Relaxed structures: NaCu3Ru2S6

Shear strain was applied to NaCu3Ru2S6 between [100] and [010]. The strain is the decrease of the right angle between them, in hundredths of a radian. Indices refer to the conventional cell of the ordered crystal (C2/m). Only the atoms relaxed in the strained cells.

NaCu3Ru2S6 (C2/m), +1.12% shear strain between [100] and [010], relaxed in PBE (VASP):
{"group": "P-1", "cell": {"a": 6.334, "b": 6.371, "c": 7.277, "alpha": 70.34, "beta": 80.45, "gamma": 60.45}, "sites": [["Cu", "1g", 0, 0.5, 0.5], ["Cu", "2i", 0.4679, 0.7593, 0.5003], ["Na", "1a", 0, 0, 0], ["Ru", "2i", 0.3339, 0.3317, 0.0008], ["S", "2i", 0.0014, 0.5378, 0.1933], ["S", "2i", 0.3992, 0.6742, 0.8084], ["S", "2i", 0.4031, 0.9227, 0.1919]]}

NaCu3Ru2S6 (C2/m), +2.25% shear strain between [100] and [010], relaxed in PBE (VASP):
{"group": "P-1", "cell": {"a": 6.303, "b": 6.371, "c": 7.277, "alpha": 70.34, "beta": 80.6, "gamma": 60.94}, "sites": [["Cu", "1g", 0, 0.5, 0.5], ["Cu", "2i", 0.4665, 0.7391, 0.4998], ["Na", "1a", 0, 0, 0], ["Ru", "2i", 0.3339, 0.3298, 0.0037], ["S", "2i", 0.0011, 0.5379, 0.1932], ["S", "2i", 0.3992, 0.6708, 0.8078], ["S", "2i", 0.4032, 0.9192, 0.1917]]}

NaCu3Ru2S6 (C2/m), +3.38% shear strain between [100] and [010], relaxed in PBE (VASP):
{"group": "P-1", "cell": {"a": 6.272, "b": 6.372, "c": 7.277, "alpha": 70.34, "beta": 80.74, "gamma": 61.43}, "sites": [["Cu", "1g", 0, 0.5, 0.5], ["Cu", "2i", 0.4663, 0.7375, 0.5003], ["Na", "1a", 0, 0, 0], ["Ru", "2i", 0.3338, 0.3283, 0.0039], ["S", "2i", 0.0026, 0.5372, 0.1932], ["S", "2i", 0.3976, 0.6712, 0.8081], ["S", "2i", 0.405, 0.9179, 0.192]]}
